Computed properties of AlInGaP3 (Pc)

AlInGaP3 was derived from In2GaP3 (P3m1; itself made from InP by substitution) by making a 2 + 2 superlattice of In and Al (11-20) planes ({110} on the underlying cubic axes).

VASP relaxed the cell in PBEsol, with PBE PAW potentials (Al, P, Ga_d, In_d), a 450 eV cutoff, Gaussian smearing of 0.02 eV. A copy was also relaxed with the machine-learned potential MACE-MPA-0.

Computing times, on virtual CPUs of a shared server
Method | k-points | One run
PBEsol (VASP) | 3×3×2 | 4.2 min on 4 CPUs
MACE-MPA-0 | n/a | under 1 s on 1 CPU
One run is the wall time to compute the 24-atom cell from scratch, at fixed geometry with those k-points, plus any analysis of its bands, orbitals and charges, which differs between methods.

The formation energy's elemental references include orthorhombic P.

data_AlInGaP3
_symmetry_space_group_name_H-M 'Pc'
_symmetry_Int_Tables_number 7
_cell_length_a 9.696
_cell_length_b 7.912
_cell_length_c 6.841
_cell_angle_alpha 90
_cell_angle_beta 90.04
_cell_angle_gamma 90
loop_
_atom_site_label
_atom_site_fract_x
_atom_site_fract_y
_atom_site_fract_z
P1 0.7565 0.6105 0.013
P2 0.7571 0.1378 0.9885
P3 0.4218 0.6116 0.3441
P4 0.4126 0.136 0.3211
P5 0.0848 0.3756 0.1681
P6 0.068 0.125 0.6639
Ga1 0.0003 0.621 0.0006
Ga2 0.9992 0.1296 0.9984
Al1 0.6684 0.6196 0.3351
In1 0.6716 0.1315 0.3342
Al2 0.3318 0.38 0.1659
In2 0.3278 0.1323 0.6669

At 0 K, MACE-MPA-0 finds no imaginary vibration in a supercell of 48 atoms.

Property | Method and value
Band gap (eV) | PBEsol gives 1.29
Formation energy (eV/atom) | PBEsol gives −0.377, MACE-MPA-0 gives −0.412
Volume per atom (Å³) | PBEsol gives 21.87, MACE-MPA-0 gives 22.70
Bulk modulus (GPa) | MACE-MPA-0 gives 81

In PBEsol the gap is direct in this ordered cell; the valence edge is mainly P p; the conduction edge is mainly Ga s and P s.